Relaxed structures: GeBi2Te4

In a sheet of GeBi2Te4, every Bi atom was replaced by Sc, Ga or Sb. Each began in the structure of GeBi2Te4, and the atoms and the in-plane lattice relaxed within its symmetry.

A sheet of GeGa2Te4, unstable to distortion according to a learned potential, relaxed in PBEsol (VASP):
7
Lattice="4.0167 0 0 -2.0084 3.4786 0 0 0 23.1105" pbc="T T F"
Te 0 0 6.542
Ga 0 2.319 7.917
Te 2.008 1.16 9.848
Ge 0 0 11.555
Te 0 2.319 13.263
Ga 2.008 1.16 15.193
Te 0 0 16.568
